Relaxed structures: PbGe3SSe3

In PbGe3SSe3, a fraction x of the Se atoms was replaced by Te. Every composition used one cell of 8 atoms with 3 of these sites, and the atoms and the lattice relaxed.

PbGe3SSe3 (Cm), relaxed in WC (GPAW):
{"group": "Cm", "cell": {"a": 13.434, "b": 3.98, "c": 6.946, "beta": 99.8}, "sites": [["Ge", "2a", 0.2327, 0, 0.746], ["Ge", "2a", 0.4938, 0, 0.5095], ["Ge", "2a", 0.4982, 0.5, 0.9841], ["Pb", "2a", 0.2451, 0.5, 0.2364], ["S", "2a", 0.1289, 0.5, 0.8556], ["Se", "2a", 0.122, 0, 0.3991], ["Se", "2a", 0.381, 0.5, 0.6428], ["Se", "2a", 0.3982, 0, 0.1264]]}

PbGe3SSe3 (Cm), relaxed in r2SCAN (GPAW) (doubtful: it relaxed to a cell whose proportions differ from the given one's by over 8%):
{"group": "Cm", "cell": {"a": 14.566, "b": 3.969, "c": 6.904, "beta": 99.12}, "sites": [["Ge", "2a", 0.2195, 0, 0.7429], ["Ge", "2a", 0.4895, 0, 0.5065], ["Ge", "2a", 0.4905, 0.5, 0.9904], ["Pb", "2a", 0.2413, 0.5, 0.2396], ["S", "2a", 0.1342, 0.5, 0.8571], ["Se", "2a", 0.1291, 0, 0.3945], ["Se", "2a", 0.3931, 0.5, 0.6368], ["Se", "2a", 0.4028, 0, 0.1322]]}

PbGe3SSe3 (Cm), relaxed in LDA (CP2K):
{"group": "Cm", "cell": {"a": 13.459, "b": 3.933, "c": 6.84, "beta": 99.64}, "sites": [["Ge", "2a", 0.231, 0, 0.746], ["Ge", "2a", 0.4915, 0, 0.5071], ["Ge", "2a", 0.4969, 0.5, 0.9878], ["Pb", "2a", 0.2433, 0.5, 0.2387], ["S", "2a", 0.1316, 0.5, 0.8577], ["Se", "2a", 0.124, 0, 0.3957], ["Se", "2a", 0.3838, 0.5, 0.6404], ["Se", "2a", 0.398, 0, 0.1265]]}

PbGe3STe2Se (Cm), relaxed in WC (GPAW):
{"group": "Cm", "cell": {"a": 14.026, "b": 4.095, "c": 7.001, "beta": 97.72}, "sites": [["Ge", "2a", 0.0034, 0, 0.99], ["Ge", "2a", 0.2237, 0, 0.7596], ["Ge", "2a", 0.4905, 0, 0.5026], ["Pb", "2a", 0.2525, 0.5, 0.2061], ["S", "2a", 0.1212, 0.5, 0.8605], ["Se", "2a", 0.4095, 0, 0.1403], ["Te", "2a", 0.1274, 0, 0.3932], ["Te", "2a", 0.3719, 0.5, 0.6478]]}

PbGe3STe2Se (Cm), relaxed in r2SCAN (GPAW):
{"group": "Cm", "cell": {"a": 15.165, "b": 4.092, "c": 6.99, "beta": 96.9}, "sites": [["Ge", "2a", 0.2132, 0, 0.755], ["Ge", "2a", 0.4863, 0, 0.5022], ["Ge", "2a", 0.4953, 0.5, 0.0025], ["Pb", "2a", 0.2459, 0.5, 0.2091], ["S", "2a", 0.1309, 0.5, 0.8578], ["Se", "2a", 0.4135, 0, 0.1451], ["Te", "2a", 0.1316, 0, 0.3855], ["Te", "2a", 0.3833, 0.5, 0.6428]]}

PbGe3STe2Se (Cm), relaxed in LDA (CP2K):
{"group": "Cm", "cell": {"a": 14.14, "b": 4.057, "c": 6.917, "beta": 97.51}, "sites": [["Ge", "2a", 0.0006, 0, 0.9956], ["Ge", "2a", 0.2208, 0, 0.7607], ["Ge", "2a", 0.4884, 0, 0.5005], ["Pb", "2a", 0.2497, 0.5, 0.209], ["S", "2a", 0.1252, 0.5, 0.8608], ["Se", "2a", 0.4096, 0, 0.1397], ["Te", "2a", 0.13, 0, 0.3891], ["Te", "2a", 0.3756, 0.5, 0.6446]]}

PbGe3STe3 (Cm), relaxed in WC (GPAW):
{"group": "Cm", "cell": {"a": 14.026, "b": 4.166, "c": 7.216, "beta": 99.06}, "sites": [["Ge", "2a", 0.0079, 0, 0.9758], ["Ge", "2a", 0.2285, 0, 0.7581], ["Ge", "2a", 0.4928, 0, 0.5129], ["Pb", "2a", 0.242, 0.5, 0.2169], ["S", "2a", 0.1295, 0.5, 0.8599], ["Te", "2a", 0.1218, 0, 0.4005], ["Te", "2a", 0.3734, 0.5, 0.6454], ["Te", "2a", 0.4041, 0, 0.1306]]}

PbGe3STe3 (Cm), relaxed in r2SCAN (GPAW) (doubtful: it relaxed to a cell whose proportions differ from the given one's by over 8%):
{"group": "Cm", "cell": {"a": 15.27, "b": 4.167, "c": 7.182, "beta": 98.35}, "sites": [["Ge", "2a", 0.2181, 0, 0.754], ["Ge", "2a", 0.4883, 0, 0.5089], ["Ge", "2a", 0.4972, 0.5, 0.9871], ["Pb", "2a", 0.2372, 0.5, 0.2236], ["S", "2a", 0.141, 0.5, 0.8605], ["Te", "2a", 0.1263, 0, 0.3936], ["Te", "2a", 0.3862, 0.5, 0.6381], ["Te", "2a", 0.4057, 0, 0.1342]]}

PbGe3STe3 (Cm), relaxed in LDA (CP2K):
{"group": "Cm", "cell": {"a": 14.164, "b": 4.134, "c": 7.123, "beta": 98.79}, "sites": [["Ge", "2a", 0.0053, 0, 0.9806], ["Ge", "2a", 0.2253, 0, 0.759], ["Ge", "2a", 0.4904, 0, 0.5109], ["Pb", "2a", 0.24, 0.5, 0.2202], ["S", "2a", 0.1339, 0.5, 0.8619], ["Te", "2a", 0.1245, 0, 0.396], ["Te", "2a", 0.3774, 0.5, 0.6417], ["Te", "2a", 0.4033, 0, 0.1297]]}
